Relaxed structures: TiCoNiSi6

A uniaxial stress strained TiCoNiSi6 along [100]. Positive strain is tensile. The atoms and the rest of the lattice relaxed, so that the only stress is the imposed one.

TiCoNiSi6 (I4mm), +1.5% uniaxial strain along [100], relaxed in PBE (VASP):
{"group": "Imm2", "cell": {"a": 3.653, "b": 3.713, "c": 19.051}, "sites": [["Co", "2a", 0, 0, 0.9889], ["Ni", "2a", 0, 0, 0.3436], ["Si", "2b", 0, 0.5, 0.0647], ["Si", "2b", 0, 0.5, 0.267], ["Si", "2b", 0, 0.5, 0.4178], ["Si", "2b", 0, 0.5, 0.5659], ["Si", "2b", 0, 0.5, 0.7656], ["Si", "2b", 0, 0.5, 0.9198], ["Ti", "2a", 0, 0, 0.6667]]}

TiCoNiSi6 (I4mm), +3% uniaxial strain along [100], relaxed in PBE (VASP):
{"group": "Imm2", "cell": {"a": 3.652, "b": 3.768, "c": 18.907}, "sites": [["Co", "2a", 0, 0, 0.9886], ["Ni", "2a", 0, 0, 0.3438], ["Si", "2b", 0, 0.5, 0.064], ["Si", "2b", 0, 0.5, 0.2679], ["Si", "2b", 0, 0.5, 0.417], ["Si", "2b", 0, 0.5, 0.566], ["Si", "2b", 0, 0.5, 0.7654], ["Si", "2b", 0, 0.5, 0.9205], ["Ti", "2a", 0, 0, 0.6667]]}

TiCoNiSi6 (I4mm), +4.5% uniaxial strain along [100], relaxed in PBE (VASP):
{"group": "Imm2", "cell": {"a": 3.651, "b": 3.823, "c": 18.771}, "sites": [["Co", "2a", 0, 0, 0.9884], ["Ni", "2a", 0, 0, 0.344], ["Si", "2b", 0, 0.5, 0.0634], ["Si", "2b", 0, 0.5, 0.2687], ["Si", "2b", 0, 0.5, 0.4163], ["Si", "2b", 0, 0.5, 0.5661], ["Si", "2b", 0, 0.5, 0.7652], ["Si", "2b", 0, 0.5, 0.9211], ["Ti", "2a", 0, 0, 0.6668]]}

TiCoNiSi6 (I4mm), +4.5% uniaxial strain along [100], other dimensions held, relaxed in PBE (VASP):
{"group": "Imm2", "cell": {"a": 3.658, "b": 3.823, "c": 19.189}, "sites": [["Co", "2b", 0, 0.5, 0.9885], ["Ni", "2b", 0, 0.5, 0.344], ["Si", "2a", 0, 0, 0.0633], ["Si", "2a", 0, 0, 0.2685], ["Si", "2a", 0, 0, 0.4165], ["Si", "2a", 0, 0, 0.5659], ["Si", "2a", 0, 0, 0.7652], ["Si", "2a", 0, 0, 0.9213], ["Ti", "2b", 0, 0.5, 0.6667]]}
